Relaxed structures: AlInGa2O6

Biaxial strain was applied to AlInGa2O6 in the (10-10) plane. Positive strain is tensile. Indices refer to the conventional cell of the ordered crystal (P-3m1). The atoms and the rest of the lattice relaxed, so that the only stress is the imposed one.

AlInGa2O6 (P-3m1), -1.5% biaxial strain in the (10-10) plane, relaxed in PBE (Quantum ESPRESSO):
{"group": "C2/m", "cell": {"a": 5.712, "b": 3.196, "c": 11.916, "beta": 90.29}, "sites": [["Al", "2c", 0, 0, 0.5], ["Ga", "4i", 0.1618, 0.5, 0.7396], ["In", "2a", 0, 0, 0], ["O", "4i", 0.0092, 0, 0.2608], ["O", "4i", 0.1629, 0.5, 0.5728], ["O", "4i", 0.1683, 0.5, 0.9069]]}

AlInGa2O6 (P-3m1), -0.75% biaxial strain in the (10-10) plane, relaxed in PBE (Quantum ESPRESSO):
{"group": "C2/m", "cell": {"a": 5.664, "b": 3.22, "c": 12.007, "beta": 90.15}, "sites": [["Al", "2c", 0, 0, 0.5], ["Ga", "4i", 0.1642, 0.5, 0.7396], ["In", "2a", 0, 0, 0], ["O", "4i", 0.0046, 0, 0.2607], ["O", "4i", 0.1648, 0.5, 0.573], ["O", "4i", 0.1675, 0.5, 0.9067]]}

AlInGa2O6 (P-3m1), +0.75% biaxial strain in the (10-10) plane, relaxed in PBE (Quantum ESPRESSO):
{"group": "C2/m", "cell": {"a": 5.574, "b": 3.269, "c": 12.188, "beta": 90.15}, "sites": [["Al", "2c", 0, 0, 0.5], ["Ga", "4i", 0.1693, 0.5, 0.2602], ["In", "2a", 0, 0, 0], ["O", "4i", 0.0049, 0, 0.2605], ["O", "4i", 0.1659, 0.5, 0.0935], ["O", "4i", 0.1686, 0.5, 0.4266]]}

AlInGa2O6 (P-3m1), +1.5% biaxial strain in the (10-10) plane, relaxed in PBE (Quantum ESPRESSO):
{"group": "C2/m", "cell": {"a": 5.532, "b": 3.293, "c": 12.279, "beta": 90.29}, "sites": [["Al", "2c", 0, 0, 0.5], ["Ga", "4i", 0.1719, 0.5, 0.2601], ["In", "2a", 0, 0, 0], ["O", "4i", 0.0098, 0, 0.2604], ["O", "4i", 0.1651, 0.5, 0.0936], ["O", "4i", 0.1704, 0.5, 0.4264]]}

AlInGa2O6 (P-3m1), +1.5% biaxial strain in the (10-10) plane, other dimensions held, relaxed in PBE (Quantum ESPRESSO):
{"group": "C2/m", "cell": {"a": 5.619, "b": 3.293, "c": 12.279, "beta": 90.0}, "sites": [["Al", "2c", 0, 0, 0.5], ["Ga", "4i", 0.1695, 0.5, 0.2601], ["In", "2a", 0, 0, 0], ["O", "4i", 0.0049, 0, 0.2604], ["O", "4i", 0.1659, 0.5, 0.0931], ["O", "4i", 0.1689, 0.5, 0.4266]]}
